Sn4Ge9C3 (P3m1)

Sn4Ge9C3 was built from Sn4Ge9Si3 (P3m1; itself made from Ge by substitution) by replacing Si by C.

How was it computed?
PBEsol: plane-wave DFT, gave the structure
PET-OMAD-S: machine-learned potential, relaxed for itself
r2SCAN: meta-GGA DFT, relaxed for itself

Computing times, on virtual CPUs of a shared Intel Xeon (Granite Rapids) server
Method | k-points | Work | Runs | Total CPU time
PBEsol | 9×9×1 | 3 cells of 16 atoms, relaxed, some with phonons | 264 | 6.4 h
r2SCAN | 9×9×1 | 3 cells of 16 atoms, relaxed, some with phonons | 155 | 8.3 h
PET-OMAD-S | n/a | 3 cells of 16 atoms, relaxed, some with phonons and elastic constants | 326 | 3 min
This crystal was computed as one of a series. A total includes any relaxation, mostly from another method's geometry, and further runs for band edges, spin states, other properties or references, whose cells and meshes can differ.

The formation energy's elemental references include diamond-cubic C. The density of states is a broadened average over interpolated bands, and can be 20% or more from the value at the Fermi level itself.

Where are the atoms?
The crystal is trigonal (P3m1). Its primitive cell in POSCAR format:
Sn4Ge9C3
1.0
3.8636 0 0
-1.9318 3.346 0
0 0 25.9323
C Ge Sn
3 9 4
Direct
0 0 0.1955
0 0 0.8058
0 0 0.9561
0 0 0.2715
0 0 0.4535
0 0 0.0329
0.6667 0.3333 0.4194
0.3333 0.6667 0.0673
0 0 0.7298
0 0 0.5478
0.6667 0.3333 0.9358
0.3333 0.6667 0.5819
0.3333 0.6667 0.1692
0.6667 0.3333 0.3183
0.3333 0.6667 0.683
0.6667 0.3333 0.8323

What does the calculation predict?
Property | PBEsol | PET-OMAD-S | r2SCAN
Formation energy (eV/atom) | 0.492 | 0.459 | n/a
Volume per atom (Å³) | 20.95 | 20.81 | 21.14
Bulk modulus (GPa) | n/a | 73 | n/a
Density of states within 0.4 eV of E_F (states/eV per atom) | 0.17 | n/a | 0.12
Highest phonon at Γ (cm⁻¹) | 610 | 620 | 626

It has no band gap in PBEsol.

What is known of its stability?
At 0 K, PBEsol finds no imaginary vibration at the zone centre. In PBEsol it is unstable against its elements.